Crystal record: Cd5Zn2Se3Te4 (R3m)

The starting structure is that of CdTe (F-43m), with 2/7 of the Cd replaced by Zn and 3/7 of the Te replaced by Se in one ordered arrangement.

Method
The geometry is from r2SCAN (VASP, 450 eV cutoff) under symmetry constraints. Single-point runs followed with the hybrid HSE06 (VASP). Values from PBEsol (VASP) follow a separate relaxation.

Computing times, on virtual CPUs of a shared Intel Xeon server
Method | k-points | One run
r2SCAN (VASP) | 6×6×6 | 6.9 min on 8 CPUs
PBEsol (VASP) | 6×6×6 | 4.7 min on 2 CPUs
rMS-RPBEl (VASP) | 6×6×6 | 11 min on 6 CPUs
HSE06 (VASP) | 4×4×4 | 44 min on 16 CPUs
One run is the wall time to compute the 14-atom cell from scratch, at fixed geometry with those k-points, plus any analysis of its bands, orbitals and charges, which differs between methods.

Spin-orbit coupling is left out of the properties listed below, though the crystal holds Te.

Structure
The crystal is trigonal (R3m). Its primitive cell in POSCAR format:
Cd5Zn2Se3Te4
1.0
3.8254 -2.2086 0
0 -4.4172 0
-1.2751 2.2086 -25.2937
Zn Se Cd Te
2 3 5 4
Direct
0.5738 0.5738 0.7214
0.4242 0.4242 0.2727
0.9666 0.9666 0.8998
0.3919 0.3919 0.1757
0.6793 0.6793 0.0378
0.0016 0.0016 0.0049
0.2888 0.2888 0.8664
0.8576 0.8576 0.5729
0.1391 0.1391 0.4172
0.7143 0.7143 0.1429
0.2514 0.2514 0.7542
0.539 0.539 0.617
0.8205 0.8205 0.4616
0.1019 0.1019 0.3056

Properties
Band gap (eV): r2SCAN gives 0.64, HSE06 gives 1.05, PBEsol gives 0.17
Formation energy (eV/atom): r2SCAN gives −0.633, PBEsol gives −0.450
Volume per atom (Å³): r2SCAN gives 30.53, PBEsol gives 29.78
Bulk modulus (GPa): PBEsol gives 48
Harmonic-mean electron mass (m_e): r2SCAN gives 0.100
Harmonic-mean hole mass (m_e): r2SCAN gives 0.30

In r2SCAN the gap is direct; the valence edge is mainly Te p.

Stability
At 0 K, PBEsol finds no imaginary vibration at the zone centre.